Relaxed structures: In2Al2AsSb3

Superlattices of In2Al2AsSb3 and In2Ga2AsSb3 were built with (010) interfaces. Each has n planes of Al and then n of Ga, and n was varied. Indices refer to the conventional cell of the ordered crystal (Pmm2). On the tetragonal axes of the simpler crystal in which As and Sb aren't told apart, (010) is of the type {100}. Each stands free: its atoms and lattice relaxed, so the two kinds of layer share one in-plane lattice. The two pure crystals are given unstrained, in the same structure.

In2AlGaAsSb3 (Pmm2), 1 + 1 superlattice, relaxed in PBE (VASP):
{"group": "Pmm2", "cell": {"a": 4.441, "b": 8.952, "c": 6.313}, "sites": [["Al", "1d", 0.5, 0.5, 0.4757], ["As", "1b", 0, 0.5, 0.2696], ["Ga", "1c", 0.5, 0, 0.5081], ["In", "2g", 0, 0.2626, 0.0095], ["Sb", "1a", 0, 0, 0.2657], ["Sb", "2h", 0.5, 0.2569, 0.7309]]}

In2AlGaAsSb3 (Pm), 2 + 2 superlattice, relaxed in PBE (VASP):
{"group": "Pm", "cell": {"a": 6.318, "b": 4.451, "c": 17.888, "beta": 90.0}, "sites": [["Al", "1b", 0.4932, 0.5, 0.5001], ["Al", "1b", 0.5245, 0.5, 0.7501], ["As", "1a", 0.7302, 0, 0.75], ["As", "1a", 0.732, 0, 0.25], ["Ga", "1b", 0.4928, 0.5, 0.9999], ["Ga", "1b", 0.5207, 0.5, 0.2499], ["In", "1a", 0.9904, 0, 0.1315], ["In", "1a", 0.9907, 0, 0.3686], ["In", "1a", 0.9912, 0, 0.8685], ["In", "1a", 0.9913, 0, 0.6314], ["Sb", "1a", 0.7342, 0, 0.5001], ["Sb", "1a", 0.7348, 0, 0.9999], ["Sb", "1b", 0.2678, 0.5, 0.3718], ["Sb", "1b", 0.2683, 0.5, 0.1279], ["Sb", "1b", 0.2688, 0.5, 0.6287], ["Sb", "1b", 0.2692, 0.5, 0.8716]]}

In2Ga2AsSb3 (Pmm2), relaxed in PBE (VASP):
{"group": "Pmm2", "cell": {"a": 4.454, "b": 8.949, "c": 6.323}, "sites": [["As", "1b", 0, 0.5, 0.2675], ["Ga", "1c", 0.5, 0, 0.5071], ["Ga", "1d", 0.5, 0.5, 0.4783], ["In", "2g", 0, 0.2629, 0.0093], ["Sb", "1a", 0, 0, 0.265], ["Sb", "2h", 0.5, 0.2562, 0.7317]]}
